Relaxed structures: Sr3ScRhO6

In Sr3ScRhO6, one Rh atom in 4 was replaced by Mn, Pd or Ir. All runs used one cell of 44 atoms, in which the atoms and the lattice relaxed.

Sr3ScRhO6 (R-3c), relaxed in r2SCAN:
{"group": "R-3c", "cell": {"a": 9.681, "c": 11.036}, "sites": [["O", "36f", 0.0205, 0.1733, 0.381], ["Rh", "6b", 0, 0, 0], ["Sc", "6a", 0, 0, 0.25], ["Sr", "18e", 0, 0.3696, 0.25]]}

Sr3ScRhO6 (R-3c), relaxed in PBEsol:
{"group": "R-3c", "cell": {"a": 9.604, "c": 10.967}, "sites": [["O", "36f", 0.0203, 0.1736, 0.3813], ["Rh", "6b", 0, 0, 0], ["Sc", "6a", 0, 0, 0.25], ["Sr", "18e", 0, 0.3691, 0.25]]}

Sr3ScRhO6 (R-3c), relaxed in HSE06:
{"group": "R-3c", "cell": {"a": 9.671, "c": 11.008}, "sites": [["O", "36f", 0.0202, 0.1723, 0.3813], ["Rh", "6b", 0, 0, 0], ["Sc", "6a", 0, 0, 0.25], ["Sr", "18e", 0, 0.3686, 0.25]]}

Mn substituting for Rh in Sr3ScRhO6 (R-3c), 1 in 4, spin-polarized, relaxed in r2SCAN:
{"group": "P-1", "cell": {"a": 9.183, "b": 9.238, "c": 9.287, "alpha": 63.05, "beta": 63.44, "gamma": 63.42}, "sites": [["Mn", "1a", 0, 0, 0], ["O", "2i", 0.0376, 0.1709, 0.3657], ["O", "2i", 0.0731, 0.2043, 0.8906], ["O", "2i", 0.1193, 0.9163, 0.7781], ["O", "2i", 0.1365, 0.4627, 0.3277], ["O", "2i", 0.1667, 0.3627, 0.0383], ["O", "2i", 0.2027, 0.8891, 0.0769], ["O", "2i", 0.2873, 0.6148, 0.4189], ["O", "2i", 0.3323, 0.1375, 0.4589], ["O", "2i", 0.3622, 0.0376, 0.1702], ["O", "2i", 0.3878, 0.5753, 0.7129], ["O", "2i", 0.4169, 0.2887, 0.6136], ["O", "2i", 0.4637, 0.33, 0.1345], ["Rh", "1h", 0.5, 0.5, 0.5], ["Rh", "2i", 0.2501, 0.2501, 0.2488], ["Sc", "2i", 0.1186, 0.1256, 0.13], ["Sc", "2i", 0.3753, 0.3764, 0.3732], ["Sr", "2i", 0.0038, 0.745, 0.377], ["Sr", "2i", 0.1255, 0.4919, 0.7553], ["Sr", "2i", 0.2456, 0.8737, 0.504], ["Sr", "2i", 0.2561, 0.6236, 0.9919], ["Sr", "2i", 0.3752, 0.0041, 0.7421], ["Sr", "2i", 0.4923, 0.7578, 0.1239]]}

Mn substituting for Rh in Sr3ScRhO6 (R-3c), 1 in 4, spin-polarized, relaxed in PBEsol:
{"group": "P-1", "cell": {"a": 9.118, "b": 9.173, "c": 9.222, "alpha": 62.97, "beta": 63.38, "gamma": 63.34}, "sites": [["Mn", "1a", 0, 0, 0], ["O", "2i", 0.0371, 0.1712, 0.3661], ["O", "2i", 0.0729, 0.2051, 0.8901], ["O", "2i", 0.1204, 0.9163, 0.7772], ["O", "2i", 0.1361, 0.4631, 0.3272], ["O", "2i", 0.1669, 0.3633, 0.0379], ["O", "2i", 0.2031, 0.8886, 0.0767], ["O", "2i", 0.2868, 0.6151, 0.4192], ["O", "2i", 0.332, 0.137, 0.4592], ["O", "2i", 0.3626, 0.0374, 0.1702], ["O", "2i", 0.3874, 0.5747, 0.7134], ["O", "2i", 0.4174, 0.2882, 0.614], ["O", "2i", 0.4642, 0.3294, 0.134], ["Rh", "1h", 0.5, 0.5, 0.5], ["Rh", "2i", 0.2501, 0.2501, 0.2486], ["Sc", "2i", 0.1184, 0.1257, 0.1298], ["Sc", "2i", 0.3753, 0.3764, 0.3731], ["Sr", "2i", 0.0041, 0.7447, 0.3769], ["Sr", "2i", 0.1256, 0.4917, 0.7556], ["Sr", "2i", 0.2454, 0.8736, 0.5039], ["Sr", "2i", 0.2564, 0.6237, 0.9915], ["Sr", "2i", 0.375, 0.0044, 0.7417], ["Sr", "2i", 0.4921, 0.7582, 0.1239]]}

Mn substituting for Rh in Sr3ScRhO6 (R-3c), 1 in 4, spin-polarized, relaxed in HSE06:
{"group": "P-1", "cell": {"a": 9.167, "b": 9.225, "c": 9.269, "alpha": 63.11, "beta": 63.49, "gamma": 63.47}, "sites": [["Mn", "1a", 0, 0, 0], ["O", "2i", 0.0385, 0.1715, 0.365], ["O", "2i", 0.073, 0.2043, 0.8913], ["O", "2i", 0.1189, 0.9163, 0.7781], ["O", "2i", 0.1374, 0.4618, 0.3274], ["O", "2i", 0.1672, 0.362, 0.0393], ["O", "2i", 0.2022, 0.8899, 0.077], ["O", "2i", 0.2881, 0.614, 0.4194], ["O", "2i", 0.3321, 0.1385, 0.458], ["O", "2i", 0.3613, 0.0385, 0.1707], ["O", "2i", 0.3888, 0.5745, 0.7123], ["O", "2i", 0.4177, 0.2895, 0.6125], ["O", "2i", 0.463, 0.3295, 0.1353], ["Rh", "1h", 0.5, 0.5, 0.5], ["Rh", "2i", 0.2502, 0.2502, 0.2489], ["Sc", "2i", 0.1187, 0.126, 0.1301], ["Sc", "2i", 0.3753, 0.3765, 0.3731], ["Sr", "2i", 0.0048, 0.744, 0.3772], ["Sr", "2i", 0.1255, 0.4911, 0.7562], ["Sr", "2i", 0.2445, 0.8737, 0.5049], ["Sr", "2i", 0.2571, 0.6235, 0.991], ["Sr", "2i", 0.3755, 0.005, 0.7408], ["Sr", "2i", 0.4915, 0.7587, 0.1239]]}

Pd substituting for Rh in Sr3ScRhO6 (R-3c), 1 in 4, spin-polarized, relaxed in r2SCAN:
{"group": "R-3", "cell": {"a": 9.694, "c": 22.139}, "sites": [["O", "18f", 0.019, 0.8466, 0.5594], ["O", "18f", 0.0206, 0.1731, 0.3097], ["O", "18f", 0.0212, 0.1734, 0.8089], ["O", "18f", 0.0223, 0.8457, 0.0615], ["Pd", "3a", 0, 0, 0], ["Rh", "3b", 0, 0, 0.5], ["Rh", "6c", 0, 0, 0.2504], ["Sc", "6c", 0, 0, 0.1258], ["Sc", "6c", 0, 0, 0.3752], ["Sr", "18f", 0.0002, 0.3706, 0.8744], ["Sr", "18f", 0.0009, 0.3698, 0.375]]}

Pd substituting for Rh in Sr3ScRhO6 (R-3c), 1 in 4, spin-polarized, relaxed in PBEsol:
{"group": "R-3", "cell": {"a": 9.616, "c": 22.0}, "sites": [["O", "18f", 0.0187, 0.8461, 0.5593], ["O", "18f", 0.0203, 0.1734, 0.3096], ["O", "18f", 0.021, 0.1737, 0.8088], ["O", "18f", 0.0223, 0.8451, 0.0614], ["Pd", "3a", 0, 0, 0], ["Rh", "3b", 0, 0, 0.5], ["Rh", "6c", 0, 0, 0.2504], ["Sc", "6c", 0, 0, 0.1258], ["Sc", "6c", 0, 0, 0.3752], ["Sr", "18f", 0.0002, 0.3704, 0.8744], ["Sr", "18f", 0.0009, 0.3694, 0.375]]}

Ir substituting for Rh in Sr3ScRhO6 (R-3c), 1 in 4, relaxed in r2SCAN:
{"group": "R-3", "cell": {"a": 9.68, "c": 22.124}, "sites": [["Ir", "3a", 0, 0, 0], ["O", "18f", 0.0202, 0.8472, 0.5594], ["O", "18f", 0.0202, 0.1732, 0.3097], ["O", "18f", 0.0204, 0.1734, 0.809], ["O", "18f", 0.0206, 0.8473, 0.0604], ["Rh", "3b", 0, 0, 0.5], ["Rh", "6c", 0, 0, 0.2504], ["Sc", "6c", 0, 0, 0.1259], ["Sc", "6c", 0, 0, 0.3752], ["Sr", "18f", 0, 0.6305, 0.1251], ["Sr", "18f", 0.0002, 0.3696, 0.3751]]}

Ir substituting for Rh in Sr3ScRhO6 (R-3c), 1 in 4, relaxed in PBEsol:
{"group": "R-3", "cell": {"a": 9.603, "c": 21.988}, "sites": [["Ir", "3a", 0, 0, 0], ["O", "18f", 0.02, 0.8466, 0.5593], ["O", "18f", 0.02, 0.1735, 0.3096], ["O", "18f", 0.0202, 0.1737, 0.8088], ["O", "18f", 0.0203, 0.8467, 0.0602], ["Rh", "3b", 0, 0, 0.5], ["Rh", "6c", 0, 0, 0.2504], ["Sc", "6c", 0, 0, 0.1259], ["Sc", "6c", 0, 0, 0.3752], ["Sr", "18f", 0.0001, 0.631, 0.1251], ["Sr", "18f", 0.0003, 0.3691, 0.3751]]}

Ir substituting for Rh in Sr3ScRhO6 (R-3c), 1 in 4, relaxed in HSE06:
{"group": "R-3", "cell": {"a": 9.67, "c": 22.067}, "sites": [["Ir", "3a", 0, 0, 0], ["O", "18f", 0.0198, 0.8478, 0.5593], ["O", "18f", 0.0199, 0.1722, 0.3096], ["O", "18f", 0.0201, 0.1724, 0.8088], ["O", "18f", 0.0204, 0.8478, 0.0603], ["Rh", "3b", 0, 0, 0.5], ["Rh", "6c", 0, 0, 0.2504], ["Sc", "6c", 0, 0, 0.1258], ["Sc", "6c", 0, 0, 0.3752], ["Sr", "18f", 0, 0.6314, 0.1251], ["Sr", "18f", 0.0002, 0.3686, 0.3751]]}
